Crystal record: Pb2GeSn (R-3m)

This crystal was built from Si2GeSn (R-3m; itself made from Si by substitution) by replacing Si by Pb.

Method
r2SCAN: meta-GGA DFT (our DFT code), gave the structure
HSE06: hybrid DFT (our DFT code), relaxed for itself
PBEsol: plane-wave DFT (our DFT code), relaxed for itself

Computing times, on virtual CPUs of a shared AMD EPYC server
Method | k-points | One run
r2SCAN (our DFT code) | 9×9×9 | 2.8 min on 1 CPU
PBEsol (our DFT code) | 9×9×9 | 1.8 min on 1 CPU
r2SCAN+SOC (our DFT code) | 9×9×9 | 2.5 min on 4 CPUs
TM (VASP) | 9×9×9 | not given
HSE06 (our DFT code) | 7×7×7 | 81 s on 16 CPUs
HISS (our DFT code) | 7×7×7 | 56 s on 16 CPUs
One run is the wall time to compute the 8-atom cell from scratch, at fixed geometry with those k-points, plus any analysis of its bands, orbitals and charges, which differs between methods.

HSE06 tends to make a metal's bands too wide and its moments too large, so a GGA is often nearer to measurement. The density of states is a broadened average over interpolated bands, and can be 20% or more from the value at the Fermi level itself.

Properties
Property | Method and value
Formation energy (eV/atom) | r2SCAN gives 0.171, HSE06 gives 0.213, PBEsol gives 0.234
Volume per atom (Å³) | r2SCAN gives 35.33, HSE06 gives 35.14, PBEsol gives 34.84
Bulk modulus (GPa) | HSE06 gives 37, PBEsol gives 37
Density of states at E_F (states/eV per atom) | r2SCAN gives 0.18, HSE06 gives 0.14, PBEsol gives 0.21

It has no band gap in r2SCAN, and the states at the Fermi level are mainly Pb p, Ge p and Sn p. It has none in HSE06 or HISS either. Local-orbital LDA in the program CP2K disagrees on the volume per atom, giving 32.16 Å³.

Stability
At 0 K, r2SCAN finds no imaginary vibration at the zone centre, though the machine-learned potential PET-MAD-S 1.6 finds a vibration that is very soft or unstable. In r2SCAN it is unstable against its elements.

Structure
The crystal is trigonal (R-3m). Its primitive cell in JSON:
{"lattice_angstrom": [[2.3141, 4.0082, 0.0], [-2.3141, 4.0082, 0.0], [0.0, -2.6721, 15.2351]], "species": ["Pb", "Pb", "Pb", "Pb", "Ge", "Ge", "Sn", "Sn"], "fractional": [[0.2874, 0.2874, 0.8622], [0.7126, 0.7126, 0.1378], [0.4672, 0.4672, 0.4017], [0.5328, 0.5328, 0.5983], [0.9731, 0.9731, 0.9193], [0.0269, 0.0269, 0.0807], [0.7768, 0.7768, 0.3303], [0.2232, 0.2232, 0.6697]]}